Relaxed structures: ZnGeAs2

Shear strain was applied to ZnGeAs2 between [1-100] and [0001]. The strain is the decrease of the right angle between them, in hundredths of a radian. Only the atoms relaxed in the strained cells.

ZnGeAs2 (R3m), +1.8% shear strain between [1-100] and [0001], relaxed in r2SCAN (VASP):
{"group": "Cm", "cell": {"a": 6.964, "b": 4.021, "c": 6.871, "beta": 108.71}, "sites": [["As", "2a", 0.3713, 0.5, 0.6117], ["As", "2a", 0.3766, 0, 0.1355], ["Ge", "2a", 0.4922, 0.5, 0.9775], ["Zn", "2a", 0.01, 0.5, 0.5253]]}

ZnGeAs2 (R3m), +1.8% shear strain between [1-100] and [0001], relaxed in PBEsol (VASP):
{"group": "Cm", "cell": {"a": 6.953, "b": 4.014, "c": 6.843, "beta": 108.76}, "sites": [["As", "2a", 0.3707, 0.5, 0.609], ["As", "2a", 0.3767, 0, 0.1376], ["Ge", "2a", 0.4922, 0.5, 0.9786], ["Zn", "2a", 0.0104, 0.5, 0.5249]]}

ZnGeAs2 (R3m), +3.6% shear strain between [1-100] and [0001], relaxed in r2SCAN (VASP):
{"group": "Cm", "cell": {"a": 6.965, "b": 4.021, "c": 6.832, "beta": 107.79}, "sites": [["As", "2a", 0.372, 0.5, 0.6116], ["As", "2a", 0.3746, 0, 0.1356], ["Ge", "2a", 0.4917, 0.5, 0.9774], ["Zn", "2a", 0.0116, 0.5, 0.5254]]}

ZnGeAs2 (R3m), +3.6% shear strain between [1-100] and [0001], relaxed in PBEsol (VASP):
{"group": "Cm", "cell": {"a": 6.954, "b": 4.014, "c": 6.804, "beta": 107.84}, "sites": [["As", "2a", 0.3717, 0.5, 0.6089], ["As", "2a", 0.3744, 0, 0.1377], ["Ge", "2a", 0.4915, 0.5, 0.9786], ["Zn", "2a", 0.0123, 0.5, 0.5249]]}

ZnGeAs2 (R3m), +5.4% shear strain between [1-100] and [0001], relaxed in r2SCAN (VASP):
{"group": "Cm", "cell": {"a": 6.966, "b": 4.021, "c": 6.793, "beta": 106.86}, "sites": [["As", "2a", 0.372, 0, 0.1358], ["As", "2a", 0.3733, 0.5, 0.6115], ["Ge", "2a", 0.4907, 0.5, 0.9774], ["Zn", "2a", 0.0139, 0.5, 0.5253]]}

ZnGeAs2 (R3m), +5.4% shear strain between [1-100] and [0001], relaxed in PBEsol (VASP):
{"group": "Cm", "cell": {"a": 6.956, "b": 4.014, "c": 6.766, "beta": 106.92}, "sites": [["As", "2a", 0.3719, 0, 0.1378], ["As", "2a", 0.3729, 0.5, 0.6087], ["Ge", "2a", 0.4907, 0.5, 0.9786], ["Zn", "2a", 0.0145, 0.5, 0.5249]]}
